Trigonal Sn2PbSi from first principles

Sn2PbSi was built from Sn2GeSi (P3m1; itself made from Ge by substitution) by replacing Ge by Pb.

GPAW relaxed the cell in PBE, with GPAW's PBE PAW data sets, plane waves to 550 eV, Gaussian smearing of 0.1 eV. That geometry also served for LAK (VASP). A copy was also relaxed with the machine-learned potential PET-MAD-S 1.6.

Computing times, on virtual CPUs of a shared server
Method | k-points | One run
PBE (GPAW) | 10×10×5 | 1.9 min on 2 CPUs
LAK (VASP) | 10×10×5 | not given
PET-MAD-S 1.6 | n/a | under 1 s on 1 CPU
One run is the wall time to compute the 4-atom cell from scratch, at fixed geometry with those k-points, plus any analysis of its bands, orbitals and charges, which differs between methods.

The density of states is a broadened average over interpolated bands, and can be 20% or more from the value at the Fermi level itself. The Fermi velocity is from interpolated bands, which at times puts it 10 to 20% too low.

The crystal is trigonal (P3m1). Its primitive cell in POSCAR format:
Sn2PbSi
1.0
4.5086 0 0
-2.2543 3.9046 0
0 0 7.5789
Si Pb Sn
1 1 2
Direct
0 0 0.0622
0.6667 0.3333 0.5691
0 0 0.4098
0.6667 0.3333 0.9588

At 0 K, PBE finds no imaginary vibration at the zone centre, though PET-MAD-S 1.6 finds a vibration that is very soft or unstable. In PBE it is unstable against its elements.

Property | Method and value
Formation energy (eV/atom) | PBE gives 0.232, PET-MAD-S 1.6 gives 0.221
Volume per atom (Å³) | PBE gives 33.36, PET-MAD-S 1.6 gives 32.65
Bulk modulus (GPa) | PET-MAD-S 1.6 gives 43
Density of states at E_F (states/eV per atom) | PBE gives 0.23, LAK gives 0.16
Highest phonon at Γ (cm⁻¹) | PBE gives 291, PET-MAD-S 1.6 gives 312
Mean Fermi velocity (10⁵ m/s) | PBE gives 4.2, LAK gives 4.1

It has no band gap in PBE.